Computed properties of C14H18Ag2Cl4N2 (C2/m)

C14H18Ag2Cl4N2 was derived from C14H18Au2Cl4N2 (C2/m) by replacing Au by Ag.

Method
The geometry is from HSE06+D3 (VASP, 520 eV cutoff) under symmetry constraints. Values from r2SCAN+D3(BJ) (our DFT code) follow a separate relaxation.

Computing times, on virtual CPUs of a shared AMD EPYC server
Method | k-points | One run
HSE06+D3 (VASP) | 3×3×2 | not given
r2SCAN+D3(BJ) (our DFT code) | 4×4×3 | 2.3 min on 1 CPU
TPSS (VASP) | 4×4×3 | not given
v2-sregTM (VASP) | 4×4×3 | not given
HISS (our DFT code) | 2×2×2 | 1.9 min on 1 CPU
One run is the wall time to compute the 40-atom cell from scratch, at fixed geometry with those k-points, plus any analysis of its bands, orbitals and charges, which differs between methods. Semilocal runs correct the energies, forces and stresses of HSE06+D3 (VASP) for a coarse k-mesh, and a single run's time leaves them out.

The formation energy's elemental references include diamond-cubic C. HSE06+D3 (VASP): In tests on layered crystals, this functional mostly had a layer's own lattice within 1%, but put the layers 2 to 3% too far apart. The HSE06+D3 k-mesh is coarse, which can put its gap about 0.05 eV off.

Structure
data_C14H18Ag2Cl4N2
_symmetry_space_group_name_H-M 'C2/m'
_symmetry_Int_Tables_number 12
_cell_length_a 17.72
_cell_length_b 6.815
_cell_length_c 8.118
_cell_angle_alpha 90
_cell_angle_beta 109.64
_cell_angle_gamma 90
loop_
_atom_site_label
_atom_site_fract_x
_atom_site_fract_y
_atom_site_fract_z
H1 0.0812 0.3699 0.0016
H2 0.4819 0 0.1798
H3 0.7347 0 0.0921
H4 0.1558 0 0.0337
H5 0.1922 0 0.3595
H6 0.1847 0.3704 0.3599
H7 0.5957 0 0.338
C1 0.423 0 0.0794
C2 0.3579 0 0.1574
C3 0.2788 0 0.048
C4 0.2179 0 0.1185
C5 0.238 0 0.2984
C6 0.3181 0 0.4029
C7 0.3397 0 0.5969
N1 0.3769 0 0.3325
Cl1 0.1361 0 0.6291
Cl2 0.0153 0 0.2302
Ag1 0 0.5 0.5
Ag2 0 0 0.5

Stability
At 0 K, rVV10 in our DFT code finds it unstable, with imaginary vibration at the zone centre (down to 189i cm⁻¹).

Properties
Property | HSE06+D3 | r2SCAN+D3(BJ)
Band gap (eV) | 1.56 | 0.61
Formation energy (eV/atom) | n/a | −0.189
Volume per atom (Å³) | 11.54 | 11.06

In HSE06+D3 the gap is indirect; the valence edge is mainly C p; the conduction edge is mainly Cl p and Ag d.